Relaxed structures: Ca2NBr

Films of Ca2NBr with (11-20) faces were cut to different thicknesses. Each has the bulk's composition, and bare surfaces. Indices refer to the conventional cell of the ordered crystal (R-3m). The in-plane lattice was held at the bulk's, and all atoms relaxed.

The (11-20) surface of Ca2NBr (R-3m), 3.7 Å film, relaxed in r2SCAN (VASP):
8
Lattice="7.193 -0.0096 0 -1.9054 6.137 0 0 0 14.8342" pbc="T T F"
Br -0.953 3.069 6.143
Ca 1.81 1.26 6.67
Ca 3.478 4.867 6.67
N 3.597 -0.005 7.208
N 2.644 3.064 7.626
Ca 4.431 1.799 8.164
Ca 0.857 4.329 8.164
Br 0 0 8.692

The (11-20) surface of Ca2NBr (R-3m), 5.5 Å film, relaxed in r2SCAN (VASP):
12
Lattice="7.193 -0.0096 0 -1.9054 6.137 0 0 0 16.6684" pbc="T T F"
Br -0.953 3.069 6.17
Ca 1.95 1.439 6.575
Ca 3.338 4.689 6.575
N 3.597 -0.005 6.781
Br 0 0 8.334
Ca 4.549 1.491 8.334
N 2.644 3.064 8.334
Ca 0.739 4.637 8.334
N 3.597 -0.005 9.888
Ca 1.95 1.439 10.094
Ca 3.338 4.689 10.094
Br -0.953 3.069 10.498

The (11-20) surface of Ca2NBr (R-3m), 5.5 Å film, relaxed in PBEsol (GPAW):
12
Lattice="7.1448 -0.0012 0 -1.8856 6.0731 0 0 0 16.6684" pbc="T T F"
Br -0.943 3.037 6.191
Ca 1.934 1.432 6.591
Ca 3.325 4.64 6.591
N 3.572 -0.001 6.797
Br 0 0 8.334
Ca 4.523 1.481 8.334
N 2.63 3.036 8.334
Ca 0.736 4.591 8.334
N 3.572 -0.001 9.871
Ca 1.934 1.432 10.078
Ca 3.325 4.64 10.078
Br -0.943 3.037 10.478

The (11-20) surface of Ca2NBr (R-3m), 7.3 Å film, relaxed in r2SCAN (VASP):
16
Lattice="7.193 -0.0096 0 -1.9054 6.137 0 0 0 18.5026" pbc="T T F"
Br -0.953 3.069 6.149
Ca 1.924 1.44 6.54
Ca 3.363 4.687 6.54
N 3.597 -0.005 6.912
N 2.644 3.064 8.061
Br 0 0 8.233
Ca 4.477 1.52 8.306
Ca 0.81 4.608 8.306
Ca 1.763 1.539 10.197
Ca 3.525 4.588 10.197
Br -0.953 3.069 10.27
N 3.597 -0.005 10.442
N 2.644 3.064 11.59
Ca 4.316 1.619 11.962
Ca 0.972 4.509 11.962
Br 0 0 12.353

The (11-20) surface of Ca2NBr (R-3m), 7.3 Å film, relaxed in PBEsol (GPAW):
16
Lattice="7.1448 -0.0012 0 -1.8856 6.0731 0 0 0 18.5026" pbc="T T F"
Br -0.943 3.037 6.189
Ca 1.913 1.43 6.561
Ca 3.346 4.642 6.561
N 3.572 -0.001 6.945
N 2.63 3.036 8.065
Br 0 0 8.232
Ca 4.453 1.514 8.322
Ca 0.807 4.558 8.322
Ca 1.749 1.522 10.181
Ca 3.51 4.55 10.181
Br -0.943 3.037 10.271
N 3.572 -0.001 10.437
N 2.63 3.036 11.557
Ca 4.289 1.605 11.941
Ca 0.97 4.467 11.941
Br 0 0 12.313
